Crystal record: VMo (Fd-3m)

The starting structure is a calculated one from the Open Quantum Materials Database.

We optimised the atoms and lattice with plane-wave r2SCAN in our DFT code, keeping the symmetry. For comparison we relaxed it with the hybrid HSE06 (our DFT code) and PBEsol (our DFT code).

Computing times, on virtual CPUs of a shared AMD EPYC server
Method | k-points | One run
r2SCAN (our DFT code) | 10×10×10 | 17 s on 1 CPU
PBEsol (our DFT code) | 10×10×10 | 9.2 s on 1 CPU
r2SCAN-L (VASP) | 10×10×10 | not given
LAK (VASP) | 10×10×10 | not given
HSE06 (our DFT code) | 8×8×8 | 30 s on 2 CPUs
HSE03 (our DFT code) | 8×8×8 | 28 s on 2 CPUs
One run is the wall time to compute the 4-atom cell from scratch, at fixed geometry with those k-points, plus any analysis of its bands, orbitals and charges, which differs between methods.

The plasma energy is the unscreened one, from the bands' slopes on the Fermi surface, which was sampled on a fine grid of its own, and not on the k-mesh. It is not the plasmon's energy, which is shifted by transitions between bands. Among metals that have been measured, Drude fits to optical data mostly come within 10% of such values for simple and noble metals. They are up to about 40% lower for transition metals and their compounds, and lower still for strongly correlated ones. The resistivity is only the part that phonons cause in a perfect, ordered crystal, by the Boltzmann equation with harmonic phonons and no thermal expansion. ABINIT's is scaled to our DFT code's PBEsol plasma energy. In tests, half of 74 compounds measured 1.1 to 2 times r2SCAN's value, or 1.2 to 2.1 times PBEsol's, in part from their defects. A quarter measured more, carbides often several times as much, and a few about a third less than was computed. HSE06 tends to make a metal's bands too wide and its moments too large, so a GGA is often nearer to measurement.

Formation energy (eV/atom): r2SCAN gives −0.110, HSE06 gives −0.106, PBEsol gives −0.109
Volume per atom (Å³): r2SCAN gives 14.38, HSE06 gives 14.14, PBEsol gives 14.09
Resistivity from phonons at 300 K (mean over directions), in μΩ cm: r2SCAN gives 7.82, PBEsol gives 6.16
Drude plasma energy (mean over directions), in eV: r2SCAN gives 7.22, PBEsol gives 7.39

It has no band gap in r2SCAN, and the states at the Fermi level are mainly V d and Mo d. It has none in HSE06 or HSE03 either.

At 0 K, r2SCAN finds no imaginary vibration in a supercell of 256 atoms.

The crystal is cubic, Fd-3m (No. 227, origin choice 1), with a = 6.128 Å. Its sites are V 8a (0, 0, 0); Mo 8b (0, 0, 1/2).